Relaxed structures: CsBr2

Films of CsBr2 were cut with (100) or (110) faces. Each has the bulk's composition, and bare surfaces. The in-plane lattice was held at the bulk's, and all atoms relaxed.

The (100) surface of CsBr2 (I4/mmm), 12.2 Å film, relaxed in HSE06:
30
Lattice="5.0599 0 0 0 22.7582 0 0 0 22.7309" pbc="T T F"
Br 2.53 4.209 6.432
Br 2.53 18.549 6.432
Br 2.53 1.192 6.534
Cs 2.53 7.486 6.474
Cs 2.53 15.273 6.474
Br 2.53 21.566 6.534
Br 0 10.172 8.417
Br 0 12.586 8.417
Cs 0 3.175 8.715
Cs 0 19.583 8.715
Br 0 7.23 8.801
Br 0 15.528 8.801
Br 2.53 1.203 11.365
Br 2.53 4.149 11.365
Cs 2.53 7.584 11.365
Cs 2.53 15.174 11.365
Br 2.53 18.609 11.365
Br 2.53 21.556 11.365
Br 0 7.23 13.93
Br 0 15.528 13.93
Cs 0 3.175 14.016
Cs 0 19.583 14.016
Br 0 10.172 14.314
Br 0 12.586 14.314
Br 2.53 1.192 16.197
Br 2.53 21.566 16.197
Br 2.53 4.209 16.298
Cs 2.53 7.486 16.257
Cs 2.53 15.273 16.257
Br 2.53 18.549 16.298

The (100) surface of CsBr2 (I4/mmm), 12.2 Å film, relaxed in PBEsol:
30
Lattice="4.8655 0 0 0 21.785 0 0 0 22.7309" pbc="T T F"
Br 2.433 4.132 6.548
Br 2.433 17.653 6.548
Cs 2.433 7.351 6.629
Cs 2.433 14.434 6.629
Br 2.433 1.223 6.661
Br 2.433 20.562 6.661
Br 0 9.638 8.633
Br 0 12.147 8.633
Cs 0 2.958 8.813
Cs 0 18.827 8.813
Br 0 6.778 8.921
Br 0 15.007 8.921
Br 2.433 1.238 11.365
Br 2.433 4.115 11.365
Cs 2.433 7.533 11.365
Cs 2.433 14.252 11.365
Br 2.433 17.67 11.365
Br 2.433 20.547 11.365
Br 0 6.778 13.81
Br 0 15.007 13.81
Cs 0 2.958 13.918
Cs 0 18.827 13.918
Br 0 9.638 14.098
Br 0 12.147 14.098
Br 2.433 1.223 16.07
Cs 2.433 7.351 16.102
Cs 2.433 14.434 16.102
Br 2.433 20.562 16.07
Br 2.433 4.132 16.183
Br 2.433 17.653 16.183

The (100) surface of CsBr2 (I4/mmm), 12.2 Å film, relaxed in r2SCAN:
30
Lattice="4.9477 0 0 0 22.1851 0 0 0 22.7309" pbc="T T F"
Br 2.474 4.212 6.466
Br 2.474 17.973 6.466
Br 2.474 1.217 6.586
Cs 2.474 7.486 6.552
Cs 2.474 14.699 6.552
Br 2.474 20.968 6.586
Br 0 9.837 8.635
Br 0 12.348 8.635
Cs 0 3.044 8.779
Cs 0 19.141 8.779
Br 0 6.916 8.888
Br 0 15.269 8.888
Br 2.474 1.237 11.365
Br 2.474 4.184 11.365
Cs 2.474 7.683 11.365
Cs 2.474 14.502 11.365
Br 2.474 18.001 11.365
Br 2.474 20.948 11.365
Br 0 6.916 13.843
Br 0 15.269 13.843
Cs 0 3.044 13.952
Cs 0 19.141 13.952
Br 0 9.837 14.096
Br 0 12.348 14.096
Br 2.474 1.217 16.145
Br 2.474 20.968 16.145
Cs 2.474 7.486 16.179
Cs 2.474 14.699 16.179
Br 2.474 4.212 16.265
Br 2.474 17.973 16.265
